Computed properties of TaWMo2P4 (Fmm2)

The starting structure is that of MoP (P-6m2), with 1/4 of the Mo replaced by W and 1/4 of the Mo replaced by Ta in one ordered arrangement.

r2SCAN: meta-GGA DFT (our DFT code), gave the structure
HSE06: hybrid DFT (our DFT code), relaxed for itself

Computing times, on virtual CPUs of a shared AMD EPYC server
Method | k-points | One run
r2SCAN (our DFT code) | 10×10×10 | 2.2 min on 1 CPU
MS0 (VASP) | 10×10×10 | not given
r2SCAN+SOC (our DFT code) | 10×10×10 | 93 s on 4 CPUs
HSE06 (our DFT code) | 8×8×8 | 68 s on 8 CPUs
PBEsol+DMFT (w2dynamics) | 8×8×8 | not given
One run is the wall time to compute the 8-atom cell from scratch, at fixed geometry with those k-points, plus any analysis of its bands, orbitals and charges, which differs between methods. DMFT's k-points and times are for primitive cells, which can have fewer atoms, and one run covers its bands and all the iterations of its loop.

The formation energy's elemental references include orthorhombic P. The resistivity is only the part that phonons cause in a perfect, ordered crystal, by the Boltzmann equation with harmonic phonons and no thermal expansion. In tests, half of 74 compounds measured 1.1 to 2 times r2SCAN's value, or 1.2 to 2.1 times PBEsol's, in part from their defects. A quarter measured more, carbides often several times as much, and a few about a third less than was computed. Spin-orbit coupling is left out, and can matter with Ta or W: in tests with Ta, W, Re, Ir and Pt, leaving it out put the resistivity 4 to 36% low. The mean over directions is the inverse of the mean conductivity, and is near a polycrystal's value. HSE06 tends to make a metal's bands too wide and its moments too large, so a GGA is often nearer to measurement.

Method | Formation energy (eV/atom) | Volume per atom (Å³) | Resistivity from phonons at 300 K (mean over directions), in μΩ cm
r2SCAN | −0.709 | 14.76 | 22.4
HSE06 | −0.751 | 14.49 | n/a

It has no band gap in r2SCAN, and the states at the Fermi level are mainly Mo d, Ta d and W d. It has none in HSE06 either. Local-orbital vdW-DF2 in the program SIESTA disagrees on the volume per atom, giving 16.06 Å³. Dynamical mean-field theory (PBEsol+DMFT in w2dynamics; U = 3.2 eV and J = 0.53 eV on Mo d; a static U of 2 eV on P p) describes the paramagnet at 600 K. Such results depend on U and J, and some true Mott insulators stay metals. The paramagnet is a Fermi liquid. It has a mass enhancement of 1.0 and no large unscreened d moment.

At 0 K, r2SCAN finds no imaginary vibration in a supercell of 216 atoms.

{"space_group": "Fmm2 (No. 42)", "abc_angstrom": [6.431, 6.501, 11.294], "angles": [90, 90, 90], "sites": [["P", "8b", 0.25, 0.25, 0.085], ["P", "8d", 0.2532, 0, 0.3316], ["Mo", "8c", 0, 0.2486, 0.2514], ["Ta", "4a", 0, 0, 0.4984], ["W", "4a", 0, 0, 0.9991]]}